Relaxed structures: Co3PdNi2

Films of Co3PdNi2 with (11-20) faces were cut to different thicknesses. Each has the bulk's composition, and bare surfaces. Indices refer to the conventional cell of the ordered crystal (P-6m2). The in-plane lattice was held at the bulk's, and all atoms relaxed.

Co3PdNi2 (P-6m2), spin-polarized, relaxed in PBEsol:
{"group": "P-6m2", "cell": {"a": 2.535, "c": 12.159}, "sites": [["Co", "1d", "1/3", "2/3", 0.5], ["Co", "2h", "1/3", "2/3", 0.1791], ["Ni", "2i", "2/3", "1/3", 0.339], ["Pd", "1e", "2/3", "1/3", 0]]}

The (11-20) surface of Co3PdNi2 (P-6m2), 3.8 Å film, spin-polarized, relaxed in r2SCAN:
18
Lattice="12.289 0 0 0 4.4085 0 0 0 15.5345" pbc="T T F"
Pd 0 3.713 6.304
Co 2.163 0.708 6.618
Co 10.126 0.708 6.618
Ni 4.122 3.698 6.628
Ni 8.167 3.698 6.628
Co 6.145 0.639 6.66
Pd 0 1.522 7.767
Ni 4.141 1.546 7.767
Ni 8.148 1.546 7.767
Co 2.11 2.928 7.767
Co 6.145 2.878 7.767
Co 10.179 2.928 7.767
Co 6.145 0.639 8.875
Co 2.163 0.708 8.917
Co 10.126 0.708 8.917
Ni 4.122 3.698 8.907
Ni 8.167 3.698 8.907
Pd 0 3.713 9.231

The (11-20) surface of Co3PdNi2 (P-6m2), 3.8 Å film, spin-polarized, relaxed in PBEsol:
18
Lattice="12.1595 0 0 0 4.3899 0 0 0 15.5345" pbc="T T F"
Pd 0 3.669 6.331
Ni 4.099 3.721 6.631
Ni 8.061 3.721 6.631
Co 2.149 0.658 6.669
Co 6.08 0.674 6.674
Co 10.011 0.658 6.669
Pd 0 1.485 7.767
Ni 4.09 1.58 7.767
Ni 8.069 1.58 7.767
Co 2.086 2.893 7.767
Co 6.08 2.876 7.767
Co 10.074 2.893 7.767
Co 2.149 0.658 8.865
Co 6.08 0.674 8.86
Co 10.011 0.658 8.865
Ni 4.099 3.721 8.904
Ni 8.061 3.721 8.904
Pd 0 3.669 9.203

The (11-20) surface of Co3PdNi2 (P-6m2), 5.1 Å film, spin-polarized, relaxed in r2SCAN:
24
Lattice="12.289 0 0 0 4.4085 0 0 0 16.8018" pbc="T T F"
Pd 0 3.702 6.25
Co 2.161 0.668 6.646
Co 10.128 0.668 6.646
Co 6.145 0.652 6.689
Ni 4.145 3.711 6.685
Ni 8.144 3.711 6.685
Pd 0 1.507 7.681
Ni 4.128 1.523 7.733
Ni 8.161 1.523 7.733
Co 2.129 2.94 7.728
Co 6.145 2.907 7.746
Co 10.16 2.94 7.728
Co 2.129 0.736 9.074
Co 6.145 0.703 9.056
Co 10.16 0.736 9.074
Pd 0 3.711 9.121
Ni 4.128 3.727 9.069
Ni 8.161 3.727 9.069
Ni 4.145 1.506 10.117
Ni 8.144 1.506 10.117
Co 6.145 2.857 10.112
Co 2.161 2.872 10.156
Co 10.128 2.872 10.156
Pd 0 1.498 10.552

The (11-20) surface of Co3PdNi2 (P-6m2), 5.1 Å film, spin-polarized, relaxed in PBEsol:
24
Lattice="12.1595 0 0 0 4.3899 0 0 0 16.8018" pbc="T T F"
Pd 0 3.669 6.268
Co 2.14 0.638 6.731
Co 10.02 0.638 6.731
Co 6.08 0.654 6.741
Ni 4.111 3.746 6.695
Ni 8.048 3.746 6.695
Pd 0 1.474 7.689
Ni 4.085 1.545 7.739
Ni 8.075 1.545 7.739
Co 2.109 2.904 7.73
Co 10.051 2.904 7.73
Co 6.08 2.875 7.754
Co 6.08 0.68 9.047
Co 2.109 0.709 9.072
Co 10.051 0.709 9.072
Pd 0 3.669 9.113
Ni 4.085 3.74 9.062
Ni 8.075 3.74 9.062
Ni 4.111 1.551 10.107
Ni 8.048 1.551 10.107
Co 2.14 2.833 10.07
Co 6.08 2.849 10.06
Co 10.02 2.833 10.07
Pd 0 1.474 10.534

The (11-20) surface of Co3PdNi2 (P-6m2), 6.3 Å film, spin-polarized, relaxed in r2SCAN:
30
Lattice="12.289 0 0 0 4.4085 0 0 0 18.069" pbc="T T F"
Pd 0 3.726 6.177
Co 2.182 0.649 6.662
Co 10.107 0.649 6.662
Co 6.145 0.693 6.687
Ni 4.158 3.681 6.694
Ni 8.131 3.681 6.694
Pd 0 1.527 7.604
Ni 4.139 1.516 7.788
Ni 8.15 1.516 7.788
Co 2.152 2.927 7.763
Co 6.145 2.92 7.775
Co 10.137 2.927 7.763
Co 2.144 0.748 9.035
Co 6.145 0.723 9.035
Co 10.145 0.748 9.035
Pd 0 3.713 9.035
Ni 4.135 3.686 9.035
Ni 8.154 3.686 9.035
Ni 4.139 1.516 10.281
Ni 8.15 1.516 10.281
Co 2.152 2.927 10.307
Co 6.145 2.92 10.294
Co 10.137 2.927 10.307
Pd 0 1.527 10.465
Co 2.182 0.649 11.407
Co 10.107 0.649 11.407
Co 6.145 0.693 11.382
Ni 4.158 3.681 11.375
Ni 8.131 3.681 11.375
Pd 0 3.726 11.892

The (11-20) surface of Co3PdNi2 (P-6m2), 6.3 Å film, spin-polarized, relaxed in PBEsol:
30
Lattice="12.1595 0 0 0 4.3899 0 0 0 18.069" pbc="T T F"
Pd 0 3.673 6.227
Co 2.159 0.65 6.711
Co 10 0.65 6.711
Co 6.08 0.687 6.73
Ni 4.128 3.707 6.7
Ni 8.032 3.707 6.7
Pd 0 1.478 7.616
Ni 4.094 1.526 7.781
Ni 8.066 1.526 7.781
Co 2.117 2.911 7.764
Co 6.08 2.877 7.812
Co 10.042 2.911 7.764
Co 2.128 0.747 9.035
Co 6.08 0.714 9.035
Co 10.031 0.747 9.035
Pd 0 3.668 9.035
Ni 4.08 3.684 9.035
Ni 8.079 3.684 9.035
Ni 4.094 1.526 10.288
Ni 8.066 1.526 10.288
Co 2.117 2.911 10.305
Co 6.08 2.877 10.257
Co 10.042 2.911 10.305
Pd 0 1.478 10.453
Co 6.08 0.687 11.339
Co 2.159 0.65 11.358
Co 10 0.65 11.358
Ni 4.128 3.707 11.369
Ni 8.032 3.707 11.369
Pd 0 3.673 11.842

The (11-20) surface of Co3PdNi2 (P-6m2), 7.6 Å film, spin-polarized, relaxed in r2SCAN:
36
Lattice="12.289 0 0 0 4.4085 0 0 0 19.3363" pbc="T T F"
Pd 0 3.73 6.114
Co 2.172 0.629 6.692
Co 10.117 0.629 6.692
Co 6.145 0.687 6.728
Ni 4.164 3.693 6.72
Ni 8.125 3.693 6.72
Pd 0 1.539 7.554
Ni 4.137 1.516 7.809
Ni 8.152 1.516 7.809
Co 2.144 2.915 7.763
Co 6.145 2.911 7.783
Co 10.145 2.915 7.763
Pd 0 3.728 8.947
Co 2.157 0.745 9.069
Co 6.145 0.734 9.08
Co 10.132 0.745 9.069
Ni 4.142 3.676 9.053
Ni 8.147 3.676 9.053
Ni 4.142 1.472 10.284
Ni 8.147 1.472 10.284
Co 2.157 2.95 10.267
Co 6.145 2.938 10.256
Co 10.132 2.95 10.267
Pd 0 1.523 10.39
Ni 4.137 3.72 11.527
Ni 8.152 3.72 11.527
Co 2.144 0.71 11.574
Co 6.145 0.707 11.554
Co 10.145 0.71 11.574
Pd 0 3.743 11.782
Ni 4.164 1.488 12.616
Ni 8.125 1.488 12.616
Co 2.172 2.834 12.644
Co 10.117 2.834 12.644
Co 6.145 2.891 12.608
Pd 0 1.526 13.222

The (11-20) surface of Co3PdNi2 (P-6m2), 7.6 Å film, spin-polarized, relaxed in PBEsol:
36
Lattice="12.1595 0 0 0 4.3899 0 0 0 19.3363" pbc="T T F"
Pd 0 3.682 6.17
Co 2.159 0.635 6.741
Co 10 0.635 6.741
Ni 4.136 3.709 6.723
Ni 8.024 3.709 6.723
Co 6.08 0.684 6.767
Pd 0 1.489 7.579
Co 2.123 2.9 7.744
Co 10.037 2.9 7.744
Ni 4.095 1.528 7.816
Ni 8.064 1.528 7.816
Co 6.08 2.879 7.824
Pd 0 3.673 8.956
Co 2.127 0.743 9.074
Co 6.08 0.706 9.084
Co 10.032 0.743 9.074
Ni 4.084 3.683 9.062
Ni 8.075 3.683 9.062
Ni 4.084 1.489 10.274
Ni 8.075 1.489 10.274
Co 2.127 2.938 10.263
Co 6.08 2.901 10.252
Co 10.032 2.938 10.263
Pd 0 1.478 10.38
Co 6.08 0.684 11.512
Ni 4.095 3.723 11.52
Ni 8.064 3.723 11.52
Co 2.123 0.705 11.592
Co 10.037 0.705 11.592
Pd 0 3.684 11.758
Ni 4.136 1.514 12.613
Ni 8.024 1.514 12.613
Co 2.159 2.83 12.595
Co 10 2.83 12.595
Co 6.08 2.879 12.57
Pd 0 1.487 13.166
